Relaxed structures: Li3Cl2I

Films of Li3Cl2I with (110) faces were cut to different thicknesses. Each has the bulk's composition, and bare surfaces. Indices refer to the conventional cell of the ordered crystal (I4/mmm). The in-plane lattice was held at the bulk's, and all atoms relaxed.

Li3Cl2I (I4/mmm), relaxed in r2SCAN (VASP) (doubtful):
{"group": "I4/mmm", "cell": {"a": 3.915, "c": 16.054}, "sites": [["Cl", "4e", 0, 0, 0.172], ["I", "2b", 0, 0, 0.5], ["Li", "2a", 0, 0, 0], ["Li", "4e", 0, 0, 0.3202]]}

Li3Cl2I (I4/mmm), relaxed in PBEsol (VASP):
{"group": "I4/mmm", "cell": {"a": 3.877, "c": 15.918}, "sites": [["Cl", "4e", 0, 0, 0.1709], ["I", "2b", 0, 0, 0.5], ["Li", "2a", 0, 0, 0], ["Li", "4e", 0, 0, 0.3202]]}

Li3Cl2I (I4/mmm), relaxed in WC (GPAW):
{"group": "I4/mmm", "cell": {"a": 3.886, "c": 15.98}, "sites": [["Cl", "4e", 0, 0, 0.1706], ["I", "2b", 0, 0, 0.5], ["Li", "2a", 0, 0, 0], ["Li", "4e", 0, 0, 0.3207]]}

The (110) surface of Li3Cl2I (I4/mmm), 5.5 Å film, relaxed in r2SCAN (VASP) (doubtful):
12
Lattice="8.4913 -0.0065 0 -1.801 5.2354 0 0 0 15.7454" pbc="T T F"
I 0 0 6.108
Cl 5.006 1.722 6.59
Cl 1.684 3.507 6.59
Li 2.718 0.935 6.807
Li -0.9 2.618 6.761
Li 3.972 4.294 6.807
Li 4.872 1.676 8.939
Li 1.818 3.553 8.939
Li 0 0 8.985
Cl 2.585 0.889 9.156
Cl 4.106 4.34 9.156
I -0.9 2.618 9.638

The (110) surface of Li3Cl2I (I4/mmm), 5.5 Å film, relaxed in PBEsol (VASP):
12
Lattice="8.4181 -0.0035 0 -1.7836 5.1849 0 0 0 15.7454" pbc="T T F"
I 0 0 6.114
Cl 4.978 1.712 6.596
Cl 1.656 3.469 6.596
Li 2.694 0.927 6.796
Li -0.892 2.592 6.786
Li 3.94 4.255 6.796
Li 4.832 1.662 8.949
Li 1.803 3.519 8.949
Li 0 0 8.959
Cl 2.548 0.877 9.15
Cl 4.086 4.305 9.15
I -0.892 2.592 9.632

The (110) surface of Li3Cl2I (I4/mmm), 8.2 Å film, relaxed in r2SCAN (VASP) (doubtful):
18
Lattice="8.4913 -0.0065 0 -1.801 5.2354 0 0 0 18.4909" pbc="T T F"
I 0 0 5.995
Li -0.9 2.618 6.485
Cl 4.957 1.705 6.73
Cl 1.734 3.524 6.73
Li 2.711 0.933 6.822
Li 3.979 4.296 6.822
Li 0 0 9.245
Cl 2.501 0.86 9.245
Li 4.877 1.678 9.245
I -0.9 2.618 9.245
Li 1.813 3.551 9.245
Cl 4.189 4.369 9.245
Li 2.711 0.933 11.668
Li 3.979 4.296 11.668
Cl 4.957 1.705 11.76
Cl 1.734 3.524 11.76
Li -0.9 2.618 12.005
I 0 0 12.496

The (110) surface of Li3Cl2I (I4/mmm), 8.2 Å film, relaxed in PBEsol (VASP):
18
Lattice="8.4181 -0.0035 0 -1.7836 5.1849 0 0 0 18.4909" pbc="T T F"
I 0 0 6.047
Li -0.892 2.592 6.502
Cl 4.928 1.695 6.74
Cl 1.706 3.486 6.74
Li 2.68 0.922 6.838
Li 3.955 4.26 6.838
Li 0 0 9.245
Cl 2.476 0.852 9.245
Li 4.837 1.664 9.245
I -0.892 2.592 9.245
Li 1.798 3.518 9.245
Cl 4.158 4.33 9.245
Li 2.68 0.922 11.653
Li 3.955 4.26 11.653
Cl 4.928 1.695 11.751
Cl 1.706 3.486 11.751
Li -0.892 2.592 11.989
I 0 0 12.444

The (110) surface of Li3Cl2I (I4/mmm), 11.0 Å film, relaxed in r2SCAN (VASP) (doubtful):
24
Lattice="8.4913 -0.0065 0 -1.801 5.2354 0 0 0 21.2363" pbc="T T F"
I 0 0 6.009
Li -0.9 2.618 6.483
Cl 4.964 1.708 6.717
Cl 1.727 3.521 6.717
Li 2.728 0.938 6.865
Li 3.962 4.291 6.865
Li 0 0 9.044
Li 4.875 1.677 9.206
I -0.9 2.618 9.234
Li 1.815 3.552 9.206
Cl 2.575 0.886 9.297
Cl 4.116 4.343 9.297
Cl 5.016 1.726 11.939
Cl 1.674 3.503 11.939
I 0 0 12.002
Li 2.716 0.934 12.03
Li 3.975 4.295 12.03
Li -0.9 2.618 12.192
Li 4.863 1.673 14.371
Li 1.827 3.556 14.371
Cl 2.627 0.904 14.52
Cl 4.063 4.325 14.52
Li 0 0 14.753
I -0.9 2.618 15.227

The (110) surface of Li3Cl2I (I4/mmm), 11.0 Å film, relaxed in PBEsol (VASP):
24
Lattice="8.4181 -0.0035 0 -1.7836 5.1849 0 0 0 21.2363" pbc="T T F"
I 0 0 6.071
Li -0.892 2.592 6.546
Cl 4.938 1.699 6.758
Cl 1.697 3.483 6.758
Li 2.695 0.927 6.916
Li 3.939 4.254 6.916
Li 0 0 9.031
Li 4.84 1.665 9.233
Li 1.794 3.516 9.233
Cl 2.542 0.875 9.326
I -0.892 2.592 9.271
Cl 4.092 4.307 9.326
Cl 4.984 1.714 11.91
Cl 1.651 3.467 11.91
I 0 0 11.965
Li 2.686 0.924 12.004
Li 3.948 4.258 12.004
Li -0.892 2.592 12.205
Li 4.831 1.662 14.32
Li 1.804 3.52 14.32
Cl 2.589 0.89 14.479
Cl 4.046 4.291 14.479
Li 0 0 14.69
I -0.892 2.592 15.166

The (110) surface of Li3Cl2I (I4/mmm), 13.7 Å film, relaxed in r2SCAN (VASP) (doubtful):
30
Lattice="8.4913 -0.0065 0 -1.801 5.2354 0 0 0 23.9818" pbc="T T F"
I 0 0 5.986
Li -0.9 2.618 6.434
Cl 4.959 1.706 6.71
Cl 1.731 3.523 6.71
Li 2.721 0.936 6.866
Li 3.97 4.293 6.866
Li 0 0 9.067
Li 4.872 1.676 9.203
I -0.9 2.618 9.182
Li 1.818 3.553 9.203
Cl 2.571 0.885 9.291
Cl 4.119 4.344 9.291
I 0 0 11.991
Li 2.723 0.937 11.991
Cl 4.977 1.712 11.991
Li -0.9 2.618 11.991
Cl 1.713 3.517 11.991
Li 3.967 4.292 11.991
Cl 2.571 0.885 14.691
Cl 4.119 4.344 14.691
Li 4.872 1.676 14.778
I -0.9 2.618 14.8
Li 1.818 3.553 14.778
Li 0 0 14.914
Li 2.721 0.936 17.116
Li 3.97 4.293 17.116
Cl 4.959 1.706 17.272
Cl 1.731 3.523 17.272
Li -0.9 2.618 17.548
I 0 0 17.996

The (110) surface of Li3Cl2I (I4/mmm), 13.7 Å film, relaxed in PBEsol (VASP):
30
Lattice="8.4181 -0.0035 0 -1.7836 5.1849 0 0 0 23.9818" pbc="T T F"
I 0 0 6.072
Li -0.892 2.592 6.504
Cl 4.932 1.697 6.786
Cl 1.702 3.485 6.786
Li 2.694 0.927 6.938
Li 3.941 4.255 6.938
Li 0 0 9.09
I -0.892 2.592 9.226
Li 4.833 1.663 9.291
Li 1.801 3.519 9.291
Cl 2.537 0.873 9.352
Cl 4.098 4.309 9.352
I 0 0 11.991
Li 2.687 0.924 11.991
Cl 4.948 1.702 11.991
Li -0.892 2.592 11.991
Cl 1.687 3.479 11.991
Li 3.948 4.257 11.991
Cl 2.537 0.873 14.63
Cl 4.098 4.309 14.63
Li 4.833 1.663 14.69
Li 1.801 3.519 14.69
I -0.892 2.592 14.756
Li 0 0 14.892
Li 2.694 0.927 17.043
Li 3.941 4.255 17.043
Cl 4.932 1.697 17.196
Cl 1.702 3.485 17.196
Li -0.892 2.592 17.477
I 0 0 17.91

The (110) surface of Li3Cl2I (I4/mmm), 13.7 Å film, relaxed in WC (GPAW):
30
Lattice="8.4487 0.0005 0 -1.7876 5.1966 0 0 0 23.9818" pbc="T T F"
I 0 0 6.05
Li -0.894 2.598 6.484
Cl 4.958 1.706 6.769
Cl 1.703 3.492 6.769
Li 2.694 0.927 6.915
Li 3.967 4.27 6.915
Li 0 0 9.073
I -0.894 2.598 9.217
Li 4.858 1.671 9.298
Li 1.803 3.526 9.298
Cl 2.541 0.874 9.35
Cl 4.12 4.323 9.35
I 0 0 11.991
Li 2.686 0.924 11.991
Cl 4.972 1.71 11.991
Li -0.894 2.598 11.991
Cl 1.69 3.487 11.991
Li 3.976 4.273 11.991
Cl 2.541 0.874 14.631
Cl 4.12 4.323 14.631
Li 4.858 1.671 14.684
Li 1.803 3.526 14.684
I -0.894 2.598 14.765
Li 0 0 14.909
Li 2.694 0.927 17.066
Li 3.967 4.27 17.066
Cl 4.958 1.706 17.213
Cl 1.703 3.492 17.213
Li -0.894 2.598 17.498
I 0 0 17.932
